Computed properties of CuAg3In4S8 (Pm)

This crystal was built from AgInS2 (I-42d) by rearranging the Ag and In atoms into a pattern of space group Ama2, then replacing 25% of the Ag by Cu in an ordered pattern.

Structure relaxed by PBEsol in the program VASP. Relaxed separately: the machine-learned potential SevenNet-0+D3(BJ).

Computing times, on virtual CPUs of a shared server
Method | k-points | One run
PBEsol (VASP) | 4×4×3 | 5.1 min on 6 CPUs
LAK (VASP) | 4×4×3 | 12 min on 12 CPUs
HSE06 (VASP) | 2×2×2 | 8.6 min on 12 CPUs
SevenNet-0+D3(BJ) | n/a | under 1 s on 1 CPU
One run is the wall time to compute the 16-atom cell from scratch, at fixed geometry with those k-points, plus any analysis of its bands, orbitals and charges, which differs between methods.

The formation energy's elemental references include the S8 molecule.

The crystal is monoclinic, Pm (No. 6), with a = 6.948 Å, b = 8.055 Å, c = 7.019 Å, β = 109.9°. Its sites are S 2c (0.365, 0.246, 0.624), 2c (0.890, 0.236, 0.119), 1b (0.382, 1/2, 0.133), 1a (0.894, 0, 0.660), 1a (0.361, 0, 0.133), 1b (0.886, 1/2, 0.617); Cu 1a (0.000, 0, 0.001); Ag 1b (0.515, 1/2, 0.528), 2c (0.977, 0.239, 0.490); In 2c (0.511, 0.246, 0.995), 1a (0.527, 0, 0.529), 1b (0.985, 1/2, 0.977). In has 4 S at 2.39 to 2.62 Å; Cu has 4 S at 2.25 to 2.36 Å; Ag has 4 S at 2.44 to 2.61 Å.

Formation energy (eV/atom): PBEsol gives −0.401, SevenNet-0+D3(BJ) gives −0.451
Volume per atom (Å³): PBEsol gives 23.09, SevenNet-0+D3(BJ) gives 23.42

It has no band gap in PBEsol.

At 0 K, SevenNet-0+D3(BJ) finds a vibration that is very soft or unstable. Its PBEsol energy of mixing from AgInS2 and CuInS2 in the Ama2 structure is +8 meV/atom.